Relaxed structures: RuCoCu

The outermost plane of Cu on both faces of a (10-10) film of RuCoCu was replaced by Ni, Pd or Pt. The film has 24 atoms in its cell. They relaxed, at the in-plane lattice that an earlier step gave it.

A (10-10) film of RuCoCu, about 9 Å thick, spin-polarized, relaxed in PBEsol:
24
Lattice="2.5752 0 0 0 12.4179 0 0 0 21.1844" pbc="T T F"
Cu 0 11.298 6.651
Co 0 5.298 6.758
Ru 1.288 3.245 7.234
Ru 1.288 9.168 7.288
Cu 0 1.026 7.888
Co 0 7.175 8.092
Co 1.288 5.202 8.801
Cu 1.288 11.445 8.757
Ru 0 3.15 9.422
Ru 0 9.247 9.453
Cu 1.288 1.012 10.204
Co 1.288 7.233 10.221
Co 0 5.185 10.964
Cu 0 11.406 10.98
Ru 1.288 3.171 11.732
Ru 1.288 9.268 11.762
Cu 0 0.973 12.428
Co 0 7.216 12.383
Co 1.288 5.243 13.093
Cu 1.288 11.392 13.297
Ru 0 3.25 13.897
Ru 0 9.173 13.95
Co 1.288 7.12 14.427
Cu 1.288 1.12 14.533

A (10-10) film of RuCoCu, about 9 Å thick, spin-polarized, relaxed in r2SCAN (doubtful):
24
Lattice="2.5752 0 0 0 12.4179 0 0 0 21.1844" pbc="T T F"
Cu 0 11.329 6.622
Co 0 5.293 6.67
Ru 1.288 3.202 7.195
Ru 1.288 9.161 7.19
Cu 0 1.024 7.886
Co 0 7.172 8.052
Cu 1.288 11.461 8.729
Co 1.288 5.212 8.768
Ru 0 3.154 9.436
Ru 0 9.302 9.421
Cu 1.288 0.998 10.204
Co 1.288 7.225 10.233
Co 0 5.193 10.951
Cu 0 11.42 10.98
Ru 1.288 9.264 11.748
Ru 1.288 3.116 11.763
Co 0 7.206 12.416
Cu 0 0.957 12.456
Co 1.288 5.246 13.133
Cu 1.288 11.394 13.298
Ru 0 3.257 13.994
Ru 0 9.215 13.99
Co 1.288 7.125 14.515
Cu 1.288 1.089 14.562

A (10-10) film of RuCoCu, about 9 Å thick, with Ni for the outermost Cu, spin-polarized, relaxed in PBEsol:
24
Lattice="2.5752 0 0 0 12.4179 0 0 0 20.8832" pbc="T T F"
Ni 0 11.245 6.538
Co 0 5.293 6.609
Ru 1.288 3.242 7.076
Ru 1.288 9.257 7.165
Cu 0 1.001 7.712
Co 0 7.177 7.936
Co 1.288 5.207 8.647
Cu 1.288 11.444 8.62
Ru 0 3.13 9.257
Ru 0 9.216 9.325
Cu 1.288 1.012 10.049
Co 1.288 7.231 10.067
Co 0 5.187 10.816
Cu 0 11.406 10.834
Ru 1.288 3.202 11.559
Ru 1.288 9.288 11.626
Co 0 7.211 12.236
Cu 0 0.974 12.263
Co 1.288 5.241 12.947
Cu 1.288 11.417 13.171
Ru 0 3.161 13.718
Ru 0 9.176 13.807
Ni 1.288 1.173 14.345
Co 1.288 7.125 14.274

A (10-10) film of RuCoCu, about 9 Å thick, with Ni for the outermost Cu, spin-polarized, relaxed in r2SCAN (doubtful):
24
Lattice="2.5752 0 0 0 12.4179 0 0 0 20.8832" pbc="T T F"
Co 0 5.3 6.519
Ni 0 11.276 6.499
Ru 1.288 3.204 7.021
Ru 1.288 9.245 7.055
Cu 0 1.009 7.705
Co 0 7.194 7.9
Co 1.288 5.224 8.609
Cu 1.288 11.464 8.584
Ru 0 3.154 9.266
Ru 0 9.294 9.308
Cu 1.288 0.999 10.046
Co 1.288 7.22 10.087
Co 0 5.198 10.797
Cu 0 11.419 10.837
Ru 1.288 3.124 11.575
Ru 1.288 9.264 11.617
Cu 0 0.954 12.299
Co 0 7.194 12.275
Co 1.288 5.224 12.983
Cu 1.288 11.409 13.178
Ru 0 3.173 13.828
Ru 0 9.214 13.863
Ni 1.288 1.142 14.384
Co 1.288 7.118 14.364

A (10-10) film of RuCoCu, about 9 Å thick, with Pd for the outermost Cu, spin-polarized, relaxed in PBEsol:
24
Lattice="2.5752 0 0 0 12.4179 0 0 0 20.8832" pbc="T T F"
Pd 0 11.345 6.311
Co 0 5.302 6.613
Ru 1.288 3.254 7.072
Ru 1.288 9.203 7.172
Cu 0 1.031 7.75
Co 0 7.183 7.934
Cu 1.288 11.44 8.597
Co 1.288 5.204 8.654
Ru 0 3.137 9.257
Ru 0 9.222 9.319
Cu 1.288 1.012 10.064
Co 1.288 7.232 10.071
Co 0 5.186 10.812
Cu 0 11.406 10.819
Ru 1.288 3.195 11.564
Ru 1.288 9.281 11.626
Co 0 7.214 12.229
Cu 0 0.978 12.286
Co 1.288 5.235 12.949
Cu 1.288 11.387 13.134
Ru 0 3.215 13.712
Ru 0 9.164 13.811
Co 1.288 7.115 14.27
Pd 1.288 1.073 14.572

A (10-10) film of RuCoCu, about 9 Å thick, with Pd for the outermost Cu, spin-polarized, relaxed in r2SCAN (doubtful):
24
Lattice="2.5752 0 0 0 12.4179 0 0 0 20.8832" pbc="T T F"
Pd 0 11.402 6.246
Co 0 5.311 6.513
Ru 1.288 3.215 7.01
Ru 1.288 9.207 7.079
Cu 0 1.039 7.752
Co 0 7.193 7.892
Co 1.288 5.218 8.606
Cu 1.288 11.459 8.552
Ru 0 3.153 9.262
Ru 0 9.298 9.307
Cu 1.288 0.996 10.063
Co 1.288 7.216 10.09
Co 0 5.202 10.793
Cu 0 11.422 10.82
Ru 1.288 3.12 11.576
Ru 1.288 9.265 11.621
Cu 0 0.959 12.331
Co 0 7.2 12.277
Co 1.288 5.225 12.991
Cu 1.288 11.379 13.131
Ru 0 3.211 13.804
Ru 0 9.203 13.873
Co 1.288 7.107 14.37
Pd 1.288 1.016 14.637

A (10-10) film of RuCoCu, about 9 Å thick, with Pt for the outermost Cu, spin-polarized, relaxed in PBEsol:
24
Lattice="2.5752 0 0 0 12.4179 0 0 0 20.8832" pbc="T T F"
Pt 0 11.333 6.327
Co 0 5.328 6.604
Ru 1.288 3.277 7.046
Ru 1.288 9.222 7.188
Cu 0 1.04 7.712
Co 0 7.192 7.946
Co 1.288 5.205 8.647
Cu 1.288 11.447 8.615
Ru 0 3.129 9.232
Ru 0 9.215 9.347
Cu 1.288 1.015 10.055
Co 1.288 7.226 10.077
Co 0 5.192 10.806
Cu 0 11.403 10.828
Ru 1.288 3.203 11.536
Ru 1.288 9.289 11.651
Co 0 7.213 12.236
Cu 0 0.971 12.268
Co 1.288 5.226 12.938
Cu 1.288 11.378 13.172
Ru 0 3.196 13.695
Ru 0 9.141 13.837
Co 1.288 7.09 14.279
Pt 1.288 1.085 14.556

A (10-10) film of RuCoCu, about 9 Å thick, with Pt for the outermost Cu, spin-polarized, relaxed in r2SCAN (doubtful):
24
Lattice="2.5752 0 0 0 12.4179 0 0 0 20.8832" pbc="T T F"
Pt 0 11.386 6.26
Co 0 5.338 6.504
Ru 1.288 3.243 6.995
Ru 1.288 9.272 7.127
Cu 0 1.05 7.712
Co 0 7.218 7.877
Co 1.288 5.231 8.602
Cu 1.288 11.476 8.582
Ru 0 3.152 9.226
Ru 0 9.268 9.322
Cu 1.288 1.009 10.062
Co 1.288 7.226 10.092
Co 0 5.192 10.791
Cu 0 11.409 10.821
Ru 1.288 3.15 11.561
Ru 1.288 9.266 11.658
Cu 0 0.942 12.301
Co 0 7.187 12.281
Co 1.288 5.199 13.006
Cu 1.288 11.368 13.171
Ru 0 3.146 13.756
Ru 0 9.175 13.888
Co 1.288 7.08 14.379
Pt 1.288 1.032 14.623
